Orthorhombic LiTi2N3 from first principles

This crystal was modelled from LiSi2N3 (Cmc21) by replacing Si by Ti.

Structure relaxed by PBEsol in the program VASP. Also run on that structure: the hybrid HSEsol (VASP) and SCAN (GPAW). Relaxed separately: the machine-learned potential PET-OMAD-S.

Computing times, on virtual CPUs of a shared server
Method | k-points | One run
PBEsol (VASP) | 6×6×5 | not given
SCAN (GPAW) | 6×6×5 | 14 min on 8 CPUs
HSEsol (VASP) | 3×3×3 | not given
PET-OMAD-S | n/a | under 1 s on 1 CPU
One run is the wall time to compute the 12-atom cell from scratch, at fixed geometry with those k-points, plus any analysis of its bands, orbitals and charges, which differs between methods.

The cell's proportions changed by 37% as it relaxed.

Property | Method and value
Band gap (eV) | PBEsol gives 0.00, HSEsol gives 0.55, SCAN gives 0.15
Formation energy (eV/atom) | PBEsol gives −1.494, PET-OMAD-S gives −1.499
Volume per atom (Å³) | PBEsol gives 10.96, PET-OMAD-S gives 10.96
Bulk modulus (GPa) | PBEsol gives 141, PET-OMAD-S gives 132
Shear modulus (GPa) | PBEsol gives 73, PET-OMAD-S gives 72
Debye temperature from elasticity (K) | PBEsol gives 669, PET-OMAD-S gives 663
Highest TO phonon at Γ (cm⁻¹) | PBEsol gives 790, PET-OMAD-S gives 795

It has no band gap in PBEsol. Local-orbital LDA in the program SIESTA disagrees on the formation energy, giving −1.941 eV/atom.

At 0 K, PBEsol finds it unstable, with imaginary vibration at the zone centre (down to 294i cm⁻¹).

Orthorhombic, Cmcm (No. 63), with a = 10.285 Å, b = 6.227 Å, c = 4.107 Å
Li 4c (0, 0.352, 1/4)
N 8g (0.1815, 0.148, 1/4), 4c (0, 0.697, 1/4)
Ti 8g (0.3381, 0.330, 1/4)

Li has 5 N at 2.08 to 2.26 Å; Ti has 5 N at 1.86 to 2.07 Å.